Relaxed structures: NiAg8

Shear strain was applied to NiAg8 between [001] and [100]. The strain is the decrease of the right angle between them, in hundredths of a radian. Indices refer to the conventional cell of the ordered crystal (I4/mmm). On the cubic axes of the simpler crystal in which Ni and Ag aren't told apart, [001] is of the type <100> and [100] is of the type <110>. Only the atoms relaxed in the strained cells.

NiAg8 (I4/mmm), relaxed in PBEsol (VASP):
{"group": "I4/mmm", "cell": {"a": 8.5, "c": 3.967}, "sites": [["Ag", "8h", 0.1623, 0.1623, 0.5], ["Ag", "8i", 0, 0.3288, 0], ["Ni", "2a", 0, 0, 0]]}

NiAg8 (I4/mmm), +2.25% shear strain between [001] and [100], relaxed in r2SCAN (VASP):
{"group": "C2/m", "cell": {"a": 9.419, "b": 8.616, "c": 4.004, "beta": 113.86}, "sites": [["Ag", "4g", 0, 0.3283, 0], ["Ag", "4i", 0.1716, 0.5, 0.6733], ["Ag", "8j", 0.1618, 0.1618, 0.662], ["Ni", "2a", 0, 0, 0]]}

NiAg8 (I4/mmm), +2.25% shear strain between [001] and [100], relaxed in PBEsol (VASP):
{"group": "C2/m", "cell": {"a": 9.299, "b": 8.5, "c": 3.967, "beta": 113.96}, "sites": [["Ag", "4g", 0, 0.3288, 0], ["Ag", "4i", 0.1712, 0.5, 0.6726], ["Ag", "8j", 0.1623, 0.1623, 0.6625], ["Ni", "2a", 0, 0, 0]]}

NiAg8 (I4/mmm), +4.5% shear strain between [001] and [100], relaxed in r2SCAN (VASP):
{"group": "C2/m", "cell": {"a": 9.338, "b": 8.616, "c": 4.005, "beta": 112.79}, "sites": [["Ag", "4g", 0, 0.3283, 0], ["Ag", "4i", 0.1718, 0.5, 0.675], ["Ag", "8j", 0.1619, 0.1618, 0.6621], ["Ni", "2a", 0, 0, 0]]}

NiAg8 (I4/mmm), +4.5% shear strain between [001] and [100], relaxed in PBEsol (VASP):
{"group": "C2/m", "cell": {"a": 9.219, "b": 8.5, "c": 3.968, "beta": 112.89}, "sites": [["Ag", "4g", 0, 0.3287, 0], ["Ag", "4i", 0.1713, 0.5, 0.6741], ["Ag", "8j", 0.1623, 0.1622, 0.6627], ["Ni", "2a", 0, 0, 0]]}

NiAg8 (I4/mmm), +6.75% shear strain between [001] and [100], relaxed in r2SCAN (VASP):
{"group": "C2/m", "cell": {"a": 9.258, "b": 8.616, "c": 4.006, "beta": 111.71}, "sites": [["Ag", "4g", 0, 0.3284, 0], ["Ag", "4i", 0.1721, 0.5, 0.6768], ["Ag", "8j", 0.1618, 0.1618, 0.6622], ["Ni", "2a", 0, 0, 0]]}

NiAg8 (I4/mmm), +6.75% shear strain between [001] and [100], relaxed in PBEsol (VASP):
{"group": "C2/m", "cell": {"a": 9.139, "b": 8.5, "c": 3.969, "beta": 111.81}, "sites": [["Ag", "4g", 0, 0.3288, 0], ["Ag", "4i", 0.1715, 0.5, 0.6756], ["Ag", "8j", 0.1623, 0.1622, 0.6629], ["Ni", "2a", 0, 0, 0]]}
